Relaxed structures: Rb3K2AgSb2

In Rb3K2AgSb2, a fraction x of the Sb atoms was replaced by Bi. Every composition used one cell of 8 atoms with 2 of these sites, and the atoms and the lattice relaxed.

Rb3K2AgSb2 (R-3m), relaxed in LDA (GPAW):
{"group": "R-3m", "cell": {"a": 5.896, "c": 28.318}, "sites": [["Ag", "3b", 0, 0, 0.5], ["K", "6c", 0, 0, 0.2839], ["Rb", "3a", 0, 0, 0], ["Rb", "6c", 0, 0, 0.1337], ["Sb", "6c", 0, 0, 0.4075]]}

Rb3K2AgSb2 (R-3m), relaxed in mBEEF (VASP):
{"group": "R-3m", "cell": {"a": 6.152, "c": 29.443}, "sites": [["Ag", "3b", 0, 0, 0.5], ["K", "6c", 0, 0, 0.2843], ["Rb", "3a", 0, 0, 0], ["Rb", "6c", 0, 0, 0.1327], ["Sb", "6c", 0, 0, 0.4094]]}

Rb3K2AgSb2 (R-3m), relaxed in revPBE0 (our DFT code):
{"group": "R-3m", "cell": {"a": 6.21, "c": 29.879}, "sites": [["Ag", "3b", 0, 0, 0.5], ["K", "6c", 0, 0, 0.2838], ["Rb", "3a", 0, 0, 0], ["Rb", "6c", 0, 0, 0.1313], ["Sb", "6c", 0, 0, 0.4091]]}

Rb3K2AgBiSb (R3m), relaxed in PBEsol (our DFT code):
{"group": "R3m", "cell": {"a": 6.084, "c": 29.262}, "sites": [["Ag", "3a", 0, 0, 0.502], ["Bi", "3a", 0, 0, 0.4082], ["K", "3a", 0, 0, 0.2821], ["K", "3a", 0, 0, 0.7159], ["Rb", "3a", 0, 0, 0.1331], ["Rb", "3a", 0, 0, 0.8668], ["Rb", "3a", 0, 0, 0.9991], ["Sb", "3a", 0, 0, 0.5928]]}

Rb3K2AgBiSb (R3m), relaxed in r2SCAN (our DFT code):
{"group": "R3m", "cell": {"a": 6.144, "c": 29.58}, "sites": [["Ag", "3a", 0, 0, 0.4981], ["Bi", "3a", 0, 0, 0.5915], ["K", "3a", 0, 0, 0.2849], ["K", "3a", 0, 0, 0.7169], ["Rb", "3a", 0, 0, 0.001], ["Rb", "3a", 0, 0, 0.1337], ["Rb", "3a", 0, 0, 0.8663], ["Sb", "3a", 0, 0, 0.4075]]}

Rb3K2AgBiSb (R3m), relaxed in LDA (GPAW):
{"group": "R3m", "cell": {"a": 5.94, "c": 28.593}, "sites": [["Ag", "3a", 0, 0, 0.5019], ["Bi", "3a", 0, 0, 0.4075], ["K", "3a", 0, 0, 0.2826], ["K", "3a", 0, 0, 0.7155], ["Rb", "3a", 0, 0, 0.134], ["Rb", "3a", 0, 0, 0.8662], ["Rb", "3a", 0, 0, 0.9991], ["Sb", "3a", 0, 0, 0.5933]]}

Rb3K2AgBiSb (R3m), relaxed in mBEEF (VASP):
{"group": "R3m", "cell": {"a": 6.202, "c": 29.743}, "sites": [["Ag", "3a", 0, 0, 0.4978], ["Bi", "3a", 0, 0, 0.5905], ["K", "3a", 0, 0, 0.2849], ["K", "3a", 0, 0, 0.7171], ["Rb", "3a", 0, 0, 0.0011], ["Rb", "3a", 0, 0, 0.1331], ["Rb", "3a", 0, 0, 0.8672], ["Sb", "3a", 0, 0, 0.4083]]}

Rb3K2AgBiSb (R3m), relaxed in r2SCAN+SOC (our DFT code):
{"group": "R3m", "cell": {"a": 6.144, "c": 29.604}, "sites": [["Ag", "3a", 0, 0, 0.5019], ["Bi", "3a", 0, 0, 0.4083], ["K", "3a", 0, 0, 0.2829], ["K", "3a", 0, 0, 0.7154], ["Rb", "3a", 0, 0, 0.1337], ["Rb", "3a", 0, 0, 0.8665], ["Rb", "3a", 0, 0, 0.9988], ["Sb", "3a", 0, 0, 0.5925]]}

Rb3K2AgBiSb (R3m), relaxed in revPBE0 (our DFT code):
{"group": "R3m", "cell": {"a": 6.26, "c": 30.189}, "sites": [["Ag", "3a", 0, 0, 0.498], ["Bi", "3a", 0, 0, 0.5907], ["K", "3a", 0, 0, 0.2844], ["K", "3a", 0, 0, 0.7176], ["Rb", "3a", 0, 0, 0.0009], ["Rb", "3a", 0, 0, 0.1316], ["Rb", "3a", 0, 0, 0.8687], ["Sb", "3a", 0, 0, 0.4081]]}

Rb3K2AgBi2 (R-3m), relaxed in PBEsol (our DFT code):
{"group": "R-3m", "cell": {"a": 6.132, "c": 29.549}, "sites": [["Ag", "3b", 0, 0, 0.5], ["Bi", "6c", 0, 0, 0.4073], ["K", "6c", 0, 0, 0.2827], ["Rb", "3a", 0, 0, 0], ["Rb", "6c", 0, 0, 0.1333]]}

Rb3K2AgBi2 (R-3m), relaxed in r2SCAN (our DFT code):
{"group": "R-3m", "cell": {"a": 6.19, "c": 29.867}, "sites": [["Ag", "3b", 0, 0, 0.5], ["Bi", "6c", 0, 0, 0.4076], ["K", "6c", 0, 0, 0.2836], ["Rb", "3a", 0, 0, 0], ["Rb", "6c", 0, 0, 0.1338]]}

Rb3K2AgBi2 (R-3m), relaxed in LDA (GPAW):
{"group": "R-3m", "cell": {"a": 5.984, "c": 28.872}, "sites": [["Ag", "3b", 0, 0, 0.5], ["Bi", "6c", 0, 0, 0.4067], ["K", "6c", 0, 0, 0.2833], ["Rb", "3a", 0, 0, 0], ["Rb", "6c", 0, 0, 0.134]]}

Rb3K2AgBi2 (R-3m), relaxed in r2SCAN+SOC (our DFT code):
{"group": "R-3m", "cell": {"a": 6.191, "c": 29.91}, "sites": [["Ag", "3b", 0, 0, 0.5], ["Bi", "6c", 0, 0, 0.4073], ["K", "6c", 0, 0, 0.2832], ["Rb", "3a", 0, 0, 0], ["Rb", "6c", 0, 0, 0.1336]]}

Rb3K2AgBi2 (R-3m), relaxed in revPBE0 (our DFT code):
{"group": "R-3m", "cell": {"a": 6.31, "c": 30.492}, "sites": [["Ag", "3b", 0, 0, 0.5], ["Bi", "6c", 0, 0, 0.4083], ["K", "6c", 0, 0, 0.2829], ["Rb", "3a", 0, 0, 0], ["Rb", "6c", 0, 0, 0.1315]]}
